Relaxed structures: MoCTe

In MoCTe, every Mo atom was replaced by Cr or W. Each began in the structure of MoCTe, and the atoms and the lattice relaxed within its symmetry.

CrCTe (Cmc21), held on the lattice of MoCTe, spin-polarized, relaxed in PBE+D3(BJ) (GPAW) (doubtful):
{"group": "Cmc2_1", "cell": {"a": 2.958, "b": 14.033, "c": 4.765}, "sites": [["C", "4a", 0, 0.0462, 0.8594], ["Cr", "4a", 0, 0.457, 0.0463], ["Te", "4a", 0, 0.1596, 0.1773]]}
